Relaxed structures: NbW5

Hydrostatic pressure was applied to NbW5. The atoms and the lattice relaxed at each pressure.

NbW5 (Cmmm), at 3 GPa, relaxed in PBEsol:
{"group": "Cmmm", "cell": {"a": 3.157, "b": 4.467, "c": 13.429}, "sites": [["Nb", "2b", 0, 0.5, 0], ["W", "2d", 0, 0, 0.5], ["W", "4k", 0, 0, 0.171], ["W", "4l", 0, 0.5, 0.3352]]}

NbW5 (Cmmm), at 6 GPa, relaxed in PBEsol:
{"group": "Cmmm", "cell": {"a": 3.147, "b": 4.452, "c": 13.387}, "sites": [["Nb", "2b", 0, 0.5, 0], ["W", "2d", 0, 0, 0.5], ["W", "4k", 0, 0, 0.1709], ["W", "4l", 0, 0.5, 0.3351]]}

NbW5 (Cmmm), at 12 GPa, relaxed in PBEsol:
{"group": "Cmmm", "cell": {"a": 3.128, "b": 4.425, "c": 13.306}, "sites": [["Nb", "2b", 0, 0.5, 0], ["W", "2d", 0, 0, 0.5], ["W", "4k", 0, 0, 0.1706], ["W", "4l", 0, 0.5, 0.335]]}
